Sm2CrB2 (P42/mnm)

The starting structure is that of Pr2WC2 (P42/mnm), with Pr replaced by Sm, W replaced by Cr, and C replaced by B.

Method
VASP relaxed the atoms and the lattice in PBE, with PBE PAW potentials (B, Cr_pv, Sm_3), a 520 eV cutoff, Gaussian smearing of 0.1 eV and 5×5×3 k-points along the computed cell's own vectors. The spins are collinear and spin–orbit coupling is left out, so no moment has an orbital part. An atom's moment is the part within a sphere round it, so the atoms' moments needn't add up to the cell's.

Computing times, on virtual CPUs of a shared Intel Xeon server
Method | k-points | Work | Runs | Total CPU time
PBE (VASP) | 5×5×3 | 1 cell of 20 atoms, relaxed | 6 | 2.1 h
A total includes any relaxation, mostly from another method's geometry, and further runs for band edges, spin states, other properties or references, whose cells and meshes can differ.

The 4f electrons of Sm are frozen in the core, as in Sm³⁺, so no computed moment includes theirs. By Hund's rules the free ion has 0.71 μB, from spin and orbit together, and a crystal's field can lower that. The PBE formation energy is against the pure elements, each relaxed by the same method, and has no fitted corrections. In a test on known compounds, such values lay typically 0.05 eV per atom from measured enthalpies, and over 0.18 in one case of ten.

Structure
The crystal is tetragonal, P42/mnm (No. 136), with a = 5.829 Å, c = 10.395 Å. These and the sites are of the conventional cell, and the computed one has 20 atoms.

Element | Site | Position | Spin moment in PBE, without the 4f electrons of Sm (μB)
B | 4e | 0, 0, 0.1328 | 0.00
B | 4c | 0, 1/2, 0 | 0.00
Cr | 4f | 0.1734, 0.1734, 0 | 0.00
Sm | 8j | 0.1907, 0.1907, 0.3456 | 0.00

Results
Net spin moment of the 20-atom cell, without the 4f electrons of Sm: PBE gives 0.00 μB
Formation energy: PBE gives 0.042 eV/atom
Volume: PBE gives 17.66 Å³ per atom

In PBE the state given has no atom with a moment of 0.1 μB or more, and no gap or one of under 0.1 eV. Its spins started with sizes of 3 μB on Cr. The crystal was first relaxed from a start with parallel spins, and two other patterns of signs were then tried at that geometry. Both ended with much the same moments as the first. An order that wasn't tried may lie lower. The relaxation kept the symmetry of the atoms and their starting spins. Any distortions of under 0.02 Å were then averaged out.

As the formation energy is positive, the crystal is unstable against its elements in this method.